Relaxed structures: Ti4C2O

Films of Ti4C2O with (001) faces were cut to different thicknesses. Each has the bulk's composition, and bare surfaces. Indices refer to the conventional cell of the ordered crystal (C2/m). The in-plane lattice was held at the bulk's, and all atoms relaxed.

Ti4C2O (C2/m), relaxed in r2SCAN:
{"group": "C2/m", "cell": {"a": 11.262, "b": 3.018, "c": 5.234, "beta": 116.96}, "sites": [["C", "4i", 0.2385, 0.5, 0.7391], ["O", "2a", 0, 0, 0], ["Ti", "4i", 0.1309, 0, 0.8105], ["Ti", "4i", 0.135, 0.5, 0.2956]]}

Ti4C2O (C2/m), relaxed in PBEsol:
{"group": "C2/m", "cell": {"a": 11.199, "b": 2.994, "c": 5.202, "beta": 117.31}, "sites": [["C", "4i", 0.2384, 0.5, 0.7395], ["O", "2a", 0, 0, 0], ["Ti", "4i", 0.1302, 0, 0.8096], ["Ti", "4i", 0.1348, 0.5, 0.2938]]}

Ti4C2O (C2/m), relaxed in r2SCAN+D3(BJ):
{"group": "C2/m", "cell": {"a": 11.207, "b": 3.002, "c": 5.21, "beta": 117.12}, "sites": [["C", "4i", 0.2384, 0.5, 0.7392], ["O", "2a", 0, 0, 0], ["Ti", "4i", 0.1302, 0, 0.8088], ["Ti", "4i", 0.1344, 0.5, 0.2949]]}

The (001) surface of Ti4C2O (C2/m), 4.6 Å film, relaxed in r2SCAN:
7
Lattice="3.0177 0 0 -1.5088 5.6309 0 0 0 15.7159" pbc="T T F"
C 1.509 0.948 6.499
Ti 0 2.388 6.661
Ti 1.509 5.252 6.937
O 1.509 3.231 7.858
Ti 1.509 1.21 8.779
Ti 0 4.074 9.055
C 1.509 5.514 9.217

The (001) surface of Ti4C2O (C2/m), 4.6 Å film, relaxed in PBEsol:
7
Lattice="2.9938 0 0 -1.4969 5.5996 0 0 0 15.7159" pbc="T T F"
C 1.497 0.938 6.513
Ti 0 2.381 6.668
Ti 1.497 5.22 6.957
O 1.497 3.213 7.858
Ti 1.497 1.206 8.759
Ti 0 4.045 9.048
C 1.497 5.488 9.203

The (001) surface of Ti4C2O (C2/m), 4.6 Å film, relaxed in r2SCAN+D3(BJ):
7
Lattice="3.0021 0 0 -1.501 5.6039 0 0 0 15.7159" pbc="T T F"
C 1.501 0.944 6.492
Ti 0 2.382 6.65
Ti 1.501 5.222 6.94
O 1.501 3.216 7.858
Ti 1.501 1.209 8.776
Ti 0 4.049 9.066
C 1.501 5.487 9.224

The (001) surface of Ti4C2O (C2/m), 9.2 Å film, relaxed in r2SCAN:
14
Lattice="3.0177 0 0 -1.5088 5.6309 0 0 0 20.3382" pbc="T T F"
C 1.509 0.918 6.522
Ti 0 2.349 6.59
Ti 1.509 5.208 6.951
O 1.509 3.261 7.804
Ti 1.509 1.309 8.742
C 1.509 5.546 9.068
Ti 0 4.032 9.212
Ti 0 0.03 11.126
C 0 4.147 11.27
Ti 1.509 2.753 11.596
O 1.509 0.802 12.534
Ti 0 4.485 13.387
Ti 0 1.713 13.749
C 1.509 3.145 13.816

The (001) surface of Ti4C2O (C2/m), 9.2 Å film, relaxed in PBEsol:
14
Lattice="2.9938 0 0 -1.4969 5.5996 0 0 0 20.3382" pbc="T T F"
C 1.497 0.929 6.555
Ti 0 2.359 6.613
Ti 1.497 5.191 6.985
O 1.497 3.257 7.827
Ti 1.497 1.317 8.753
C 1.497 5.528 9.079
Ti 0 4.02 9.21
Ti 0 0.02 11.128
C 0 4.111 11.259
Ti 1.497 2.723 11.586
O 1.497 0.783 12.511
Ti 0 4.448 13.353
Ti 0 1.681 13.725
C 1.497 3.111 13.783

The (001) surface of Ti4C2O (C2/m), 9.2 Å film, relaxed in r2SCAN+D3(BJ):
14
Lattice="3.0021 0 0 -1.501 5.6039 0 0 0 20.3382" pbc="T T F"
C 1.501 0.914 6.527
Ti 0 2.345 6.592
Ti 1.501 5.179 6.957
O 1.501 3.244 7.812
Ti 1.501 1.308 8.751
C 1.501 5.519 9.07
Ti 0 4.006 9.217
Ti 0 0.036 11.121
C 0 4.127 11.269
Ti 1.501 2.735 11.588
O 1.501 0.799 12.526
Ti 0 4.467 13.381
Ti 0 1.697 13.747
C 1.501 3.129 13.811

The (001) surface of Ti4C2O (C2/m), 13.9 Å film, relaxed in r2SCAN:
21
Lattice="3.0177 0 0 -1.5088 5.6309 0 0 0 24.9605" pbc="T T F"
C 1.509 0.909 6.496
Ti 0 2.342 6.568
Ti 1.509 5.195 6.924
O 1.509 3.246 7.791
Ti 1.509 1.293 8.715
C 1.509 5.53 9.044
Ti 0 4.02 9.18
Ti 0 0.007 11.087
C 0 4.129 11.265
Ti 1.509 2.746 11.595
O 1.509 0.831 12.48
Ti 0 4.548 13.366
C 1.509 3.165 13.696
Ti 0 1.655 13.873
Ti 1.509 3.273 15.78
C 0 1.763 15.916
Ti 1.509 0.37 16.245
O 0 4.048 17.169
Ti 0 2.098 18.037
Ti 1.509 4.951 18.393
C 1.509 0.753 18.464

The (001) surface of Ti4C2O (C2/m), 13.9 Å film, relaxed in PBEsol:
21
Lattice="2.9938 0 0 -1.4969 5.5996 0 0 0 24.9605" pbc="T T F"
C 1.497 0.928 6.555
Ti 0 2.358 6.611
Ti 1.497 5.186 6.982
O 1.497 3.252 7.832
Ti 1.497 1.315 8.749
C 1.497 5.523 9.075
Ti 0 4.018 9.205
Ti 0 0.014 11.111
C 0 4.113 11.277
Ti 1.497 2.731 11.6
O 1.497 0.827 12.48
Ti 0 4.522 13.361
C 1.497 3.14 13.683
Ti 0 1.639 13.85
Ti 1.497 3.235 15.756
C 0 1.729 15.885
Ti 1.497 0.338 16.211
O 0 4.001 17.128
Ti 0 2.066 17.978
Ti 1.497 4.894 18.35
C 1.497 0.725 18.406

The (001) surface of Ti4C2O (C2/m), 13.9 Å film, relaxed in r2SCAN+D3(BJ):
21
Lattice="3.0021 0 0 -1.501 5.6039 0 0 0 24.9605" pbc="T T F"
C 1.501 0.913 6.515
Ti 0 2.345 6.583
Ti 1.501 5.174 6.943
O 1.501 3.236 7.812
Ti 1.501 1.298 8.737
C 1.501 5.51 9.059
Ti 0 4.002 9.196
Ti 0 0.016 11.096
C 0 4.112 11.272
Ti 1.501 2.731 11.593
O 1.501 0.827 12.48
Ti 0 4.527 13.368
C 1.501 3.146 13.689
Ti 0 1.638 13.864
Ti 1.501 3.256 15.764
C 0 1.748 15.902
Ti 1.501 0.356 16.224
O 0 4.023 17.149
Ti 0 2.084 18.017
C 1.501 0.742 18.445
Ti 1.501 4.913 18.377
